Relaxed structures: Pd

One point defect at a time was put into pure Pd: N interstitial; H interstitial. The perfect cell has 36 atoms. Its lattice was held, and the atoms relaxed.

A neutral H interstitial in Pd (P63/mmc), 36-atom cell, relaxed in PBEsol (VASP):
{"group": "P-3m1", "cell": {"a": 8.157, "c": 9.117}, "sites": [["H", "1a", 0, 0, 0], ["Pd", "6i", 0.1109, 0.5555, 0.3749], ["Pd", "6i", 0.1111, 0.5555, 0.875], ["Pd", "6i", 0.1113, 0.2226, 0.3757], ["Pd", "6i", 0.1125, 0.2249, 0.873], ["Pd", "6i", 0.2224, 0.4448, 0.6246], ["Pd", "6i", 0.2227, 0.4454, 0.1253]]}
